Magnetic moments of CsNiFeF6 (Imma)

The starting structure is Materials Project mp-1225937.

Method
VASP relaxed the atoms and the lattice in PBE+U, with PBE PAW potentials (F, Fe_pv, Ni_pv, Cs_sv), a 520 eV cutoff, Gaussian smearing of 0.05 eV, U = 5.3 eV on Fe d, U = 6.2 eV on Ni d and 4×4×4 k-points along the computed cell's own vectors. r2SCAN was run once at that geometry, with no U, from the same starting spins. The spins are collinear and spin–orbit coupling is left out, so no moment has an orbital part. An atom's moment is the part within a sphere round it, so the atoms' moments needn't add up to the cell's. In a test, such moments on V to Ni lay typically 0.2 to 0.4 μB from measured ordered moments. In a test, a search of spin orders like the one below ended with antiparallel spins for three in four known antiferromagnets, and with parallel ones for seven in eight ferromagnets.

Computing times, on virtual CPUs of a shared Intel Xeon server
Method | k-points | Work | Runs | Total CPU time
PBE+U (VASP) | 4×4×4 | 1 cell of 18 atoms, relaxed | 12 | 10 h
r2SCAN (VASP) | 4×4×4 | 1 cell of 18 atoms, fixed geometry | 1 | 2.3 h
A total includes any relaxation, mostly from another method's geometry, and further runs for band edges, spin states, other properties or references, whose cells and meshes can differ.

The PBE+U formation energy is against the pure elements, each relaxed by the same method but with no U on Fe or Ni. It includes the fitted corrections of Wang et al. (2021) that the Materials Project uses: −0.462 eV for each F, −2.256 eV for each Fe and −2.541 eV for each Ni. In a test on known compounds, such values lay typically 0.05 eV per atom from measured enthalpies, and over 0.18 in one case of ten. It doesn't show whether the crystal is stable against other compounds.

Structure
The crystal is orthorhombic (Imma). Its 18-atom cell in JSON:
{"lattice_angstrom": [[-3.6882, 3.7436, 5.2525], [3.6882, -3.7436, 5.2525], [3.6882, 3.7436, -5.2525]], "species": ["F", "F", "F", "F", "F", "F", "F", "F", "F", "F", "F", "F", "Fe", "Fe", "Ni", "Ni", "Cs", "Cs"], "fractional": [[0.8132, 0.0632, 0.75], [0.4282, 0.6782, 0.75], [0.8253, 0.6883, 0.7589], [0.4294, 0.0664, 0.7411], [0.8253, 0.0664, 0.137], [0.4294, 0.6883, 0.363], [0.1868, 0.9368, 0.25], [0.5718, 0.3218, 0.25], [0.1747, 0.3117, 0.2411], [0.5706, 0.9336, 0.2589], [0.1747, 0.9336, 0.863], [0.5706, 0.3117, 0.637], [0.5, 0.0, 0.5], [0.0, 0.0, 0.0], [0.5, 0.0, 0.0], [0.5, 0.5, 0.5], [0.8656, 0.6156, 0.25], [0.1344, 0.3844, 0.75]]}

Spin moments in μB, in the same order of atoms:
PBE+U: 0.00 0.00 −0.10 0.10 −0.06 0.06 0.00 0.00 −0.10 0.10 −0.06 0.06 4.42 −4.42 1.84 −1.84 0.00 0.00
r2SCAN: 0.00 0.00 −0.13 0.13 −0.08 0.08 0.00 0.00 −0.13 0.13 −0.08 0.08 4.26 −4.26 1.76 −1.76 0.00 0.00

Results
Property | Method and value
Net spin moment of the 18-atom cell | PBE+U gives 0.00 μB, r2SCAN gives 0.00 μB
Formation energy | PBE+U gives −2.712 eV/atom
Volume | PBE+U gives 16.12 Å³ per atom

In PBE+U the state given has antiparallel spins that cancel, and a gap at the computed k-points. Its spins started with sizes of 5 μB on Fe and 3 μB on Ni. The crystal was first relaxed from a start with parallel spins, and two other patterns of signs were then tried at that geometry. The lower lay 32 meV per atom of Fe or Ni below the first state, so it was relaxed in its turn and is the one given. The first had parallel spins, with a net moment of 14.00 μB for this cell. An order that wasn't tried may lie lower. The relaxation kept the symmetry of the atoms and their starting spins. Any distortions of under 0.02 Å were then averaged out.